Relaxed structures: MgCu2SiSe3Te

In MgCu2SiSe3Te, every Si atom was replaced by Ge or Sn. Each began in the structure of MgCu2SiSe3Te, and the atoms and the lattice relaxed within its symmetry.

MgCu2SiSe3Te (Cm), relaxed in N12 (VASP):
{"group": "Cm", "cell": {"a": 8.169, "b": 8.124, "c": 6.819, "beta": 125.84}, "sites": [["Cu", "4b", 0.0002, 0.2378, 0.0009], ["Mg", "2a", 0.003, 0.5, 0.5323], ["Se", "2a", 0.1145, 0, 0.2624], ["Se", "4b", 0.1382, 0.2249, 0.7702], ["Si", "2a", 0.02, 0, 0.5185], ["Te", "2a", 0.1441, 0.5, 0.2486]]}

MgCu2SiSe3Te (Cm), relaxed in rVV10 (VASP):
{"group": "Cm", "cell": {"a": 8.335, "b": 8.29, "c": 6.969, "beta": 125.86}, "sites": [["Cu", "4b", 0.4997, 0.2625, 0.0012], ["Mg", "2a", 0.0041, 0.5, 0.5319], ["Se", "2a", 0.1171, 0, 0.2616], ["Se", "4b", 0.1381, 0.2274, 0.7715], ["Si", "2a", 0.0202, 0, 0.5181], ["Te", "2a", 0.1416, 0.5, 0.2471]]}

MgCu2SiSe3Te (Cm), relaxed in HSEsol+SOC (our DFT code):
{"group": "Cm", "cell": {"a": 8.183, "b": 8.137, "c": 6.791, "beta": 126.01}, "sites": [["Cu", "4b", 0.4996, 0.2631, 0.0002], ["Mg", "2a", 0.0037, 0.5, 0.5335], ["Se", "2a", 0.1146, 0, 0.2622], ["Se", "4b", 0.1387, 0.2244, 0.771], ["Si", "2a", 0.0197, 0, 0.5182], ["Te", "2a", 0.144, 0.5, 0.2479]]}

MgCu2GeSe3Te (Cm), relaxed in rVV10 (VASP):
{"group": "Cm", "cell": {"a": 8.399, "b": 8.368, "c": 7.093, "beta": 125.74}, "sites": [["Cu", "4b", 0.5, 0.2632, 0.0018], ["Ge", "2a", 0.0192, 0, 0.5163], ["Mg", "2a", 0.005, 0.5, 0.5323], ["Se", "2a", 0.1223, 0, 0.2515], ["Se", "4b", 0.1416, 0.237, 0.781], ["Te", "2a", 0.1288, 0.5, 0.2384]]}

MgCu2GeSe3Te (Cm), relaxed in HSEsol+SOC (our DFT code):
{"group": "Cm", "cell": {"a": 8.224, "b": 8.188, "c": 6.88, "beta": 125.89}, "sites": [["Cu", "4b", 0.4999, 0.2639, 0.0006], ["Ge", "2a", 0.018, 0, 0.5163], ["Mg", "2a", 0.0049, 0.5, 0.5341], ["Se", "2a", 0.1187, 0, 0.2558], ["Se", "4b", 0.1414, 0.2308, 0.7779], ["Te", "2a", 0.1343, 0.5, 0.2408]]}

MgCu2SnSe3Te (Cm), relaxed in N12 (VASP):
{"group": "Cm", "cell": {"a": 8.332, "b": 8.305, "c": 7.116, "beta": 125.41}, "sites": [["Cu", "4b", 0.0028, 0.2374, 0.0029], ["Mg", "2a", 0.0032, 0.5, 0.5313], ["Se", "2a", 0.1264, 0, 0.2433], ["Se", "4b", 0.1459, 0.2467, 0.7881], ["Sn", "2a", 0.0177, 0, 0.5163], ["Te", "2a", 0.1138, 0.5, 0.2313]]}

MgCu2SnSe3Te (Cm), relaxed in rVV10 (VASP):
{"group": "Cm", "cell": {"a": 8.496, "b": 8.466, "c": 7.274, "beta": 125.43}, "sites": [["Cu", "4b", 0.0019, 0.2373, 0.0028], ["Mg", "2a", 0.0041, 0.5, 0.5311], ["Se", "2a", 0.1288, 0, 0.2413], ["Se", "4b", 0.1456, 0.2497, 0.7897], ["Sn", "2a", 0.0188, 0, 0.5162], ["Te", "2a", 0.1117, 0.5, 0.2306]]}

MgCu2SnSe3Te (Cm), relaxed in HSE06 (our DFT code):
{"group": "Cm", "cell": {"a": 8.417, "b": 8.367, "c": 7.169, "beta": 125.47}, "sites": [["Cu", "4b", 0.0023, 0.2367, 0.0022], ["Mg", "2a", 0.0039, 0.5, 0.5311], ["Se", "2a", 0.1271, 0, 0.2492], ["Se", "4b", 0.1441, 0.2446, 0.7842], ["Sn", "2a", 0.017, 0, 0.5162], ["Te", "2a", 0.1177, 0.5, 0.2349]]}

MgCu2SnSe3Te (Cm), relaxed in HSEsol+SOC (our DFT code):
{"group": "Cm", "cell": {"a": 8.324, "b": 8.286, "c": 7.077, "beta": 125.48}, "sites": [["Cu", "4b", 0.0019, 0.2364, 0.0018], ["Mg", "2a", 0.0041, 0.5, 0.5325], ["Se", "2a", 0.126, 0, 0.2457], ["Se", "4b", 0.1458, 0.2443, 0.7872], ["Sn", "2a", 0.0168, 0, 0.5158], ["Te", "2a", 0.116, 0.5, 0.2323]]}

MgCu2GeSe3Te (Cm), held on the lattice of MgCu2SiSe3Te, relaxed in r2SCAN (our DFT code):
{"group": "Cm", "cell": {"a": 8.219, "b": 8.182, "c": 6.846, "beta": 125.93}, "sites": [["Cu", "4b", 0.4994, 0.2632, 0.0004], ["Ge", "2a", 0.0185, 0, 0.5158], ["Mg", "2a", 0.0048, 0.5, 0.5352], ["Se", "2a", 0.1195, 0, 0.2521], ["Se", "4b", 0.1424, 0.2329, 0.7801], ["Te", "2a", 0.1321, 0.5, 0.2402]]}

MgCu2GeSe3Te (Cm), held on the lattice of MgCu2SiSe3Te, relaxed in PBEsol (our DFT code):
{"group": "Cm", "cell": {"a": 8.181, "b": 8.167, "c": 6.774, "beta": 126.06}, "sites": [["Cu", "4b", 0.4982, 0.2632, 0], ["Ge", "2a", 0.0188, 0, 0.515], ["Mg", "2a", 0.006, 0.5, 0.5376], ["Se", "2a", 0.1187, 0, 0.2467], ["Se", "4b", 0.1442, 0.233, 0.7844], ["Te", "2a", 0.13, 0.5, 0.2362]]}

MgCu2GeSe3Te (Cm), held on the lattice of MgCu2SiSe3Te, relaxed in rVV10 (VASP):
{"group": "Cm", "cell": {"a": 8.335, "b": 8.29, "c": 6.969, "beta": 125.86}, "sites": [["Cu", "4b", 0.4985, 0.2635, 0.0009], ["Ge", "2a", 0.0191, 0, 0.5155], ["Mg", "2a", 0.0058, 0.5, 0.534], ["Se", "2a", 0.1237, 0, 0.2512], ["Se", "4b", 0.142, 0.237, 0.7816], ["Te", "2a", 0.1289, 0.5, 0.2385]]}

MgCu2GeSe3Te (Cm), held on the lattice of MgCu2SiSe3Te, relaxed in HSE06 (our DFT code):
{"group": "Cm", "cell": {"a": 8.256, "b": 8.196, "c": 6.889, "beta": 125.87}, "sites": [["Cu", "4b", 0.4992, 0.2639, 0.0003], ["Ge", "2a", 0.018, 0, 0.5163], ["Mg", "2a", 0.005, 0.5, 0.5335], ["Se", "2a", 0.1207, 0, 0.2583], ["Se", "4b", 0.1404, 0.2316, 0.7763], ["Te", "2a", 0.1354, 0.5, 0.2429]]}

MgCu2GeSe3Te (Cm), held on the lattice of MgCu2SiSe3Te, relaxed in HSEsol+SOC (our DFT code):
{"group": "Cm", "cell": {"a": 8.182, "b": 8.137, "c": 6.792, "beta": 126.01}, "sites": [["Cu", "4b", 0.4989, 0.2639, 0.9999], ["Ge", "2a", 0.018, 0, 0.5157], ["Mg", "2a", 0.0054, 0.5, 0.5356], ["Se", "2a", 0.1195, 0, 0.2548], ["Se", "4b", 0.1419, 0.2311, 0.7788], ["Te", "2a", 0.1339, 0.5, 0.2407]]}
